Relaxed structures: YScIn2N4

In YScIn2N4, one N atom in 16 (next to 3 In and 3 Sc) was replaced by C or O. All runs used one cell of 32 atoms, in which the atoms and the lattice relaxed.

YScIn2N4 (R-3m), relaxed in PBE (VASP):
{"group": "R-3m", "cell": {"a": 3.366, "c": 31.955}, "sites": [["In", "6c", 0, 0, 0.2521], ["N", "6c", 0, 0, 0.1237], ["N", "6c", 0, 0, 0.3717], ["Sc", "3a", 0, 0, 0], ["Y", "3b", 0, 0, 0.5]]}

C substituting for N (next to 3 In and 3 Sc) in YScIn2N4 (R-3m), 1 in 16, spin-polarized, relaxed in PBE (VASP):
{"group": "R3m", "cell": {"a": 6.757, "c": 31.935}, "sites": [["C", "3a", 0, 0, 0.3735], ["In", "3a", 0, 0, 0.2525], ["In", "3a", 0, 0, 0.7483], ["In", "9b", 0.1667, 0.3334, 0.5852], ["In", "9b", 0.1669, 0.3339, 0.0805], ["N", "3a", 0, 0, 0.1227], ["N", "3a", 0, 0, 0.628], ["N", "3a", 0, 0, 0.8765], ["N", "9b", 0, 0.5, 0.6283], ["N", "9b", 0, 0.5, 0.8764], ["N", "9b", 0.0012, 0.5006, 0.3711], ["N", "9b", 0.1681, 0.3362, 0.4581], ["Sc", "3a", 0, 0, 0.9999], ["Sc", "9b", 0.169, 0.3379, 0.3334], ["Y", "3a", 0, 0, 0.4996], ["Y", "9b", 0.1668, 0.3337, 0.8333]]}

O substituting for N (next to 3 In and 3 Sc) in YScIn2N4 (R-3m), 1 in 16, relaxed in PBE (VASP):
{"group": "R3m", "cell": {"a": 6.723, "c": 32.177}, "sites": [["In", "3a", 0, 0, 0.2478], ["In", "3a", 0, 0, 0.7522], ["In", "9b", 0.0013, 0.5007, 0.2481], ["In", "9b", 0.1703, 0.3405, 0.0842], ["N", "3a", 0, 0, 0.3757], ["N", "3a", 0, 0, 0.6235], ["N", "3a", 0, 0, 0.8707], ["N", "9b", 0.0006, 0.5003, 0.6233], ["N", "9b", 0.0009, 0.5005, 0.8715], ["N", "9b", 0.0013, 0.5006, 0.128], ["N", "9b", 0.1677, 0.3353, 0.7109], ["O", "3a", 0, 0, 0.1305], ["Sc", "3a", 0, 0, 0.5], ["Sc", "9b", 0.0054, 0.5027, 0.501], ["Y", "3a", 0, 0, 0.9998], ["Y", "9b", 0.1668, 0.3336, 0.3329]]}
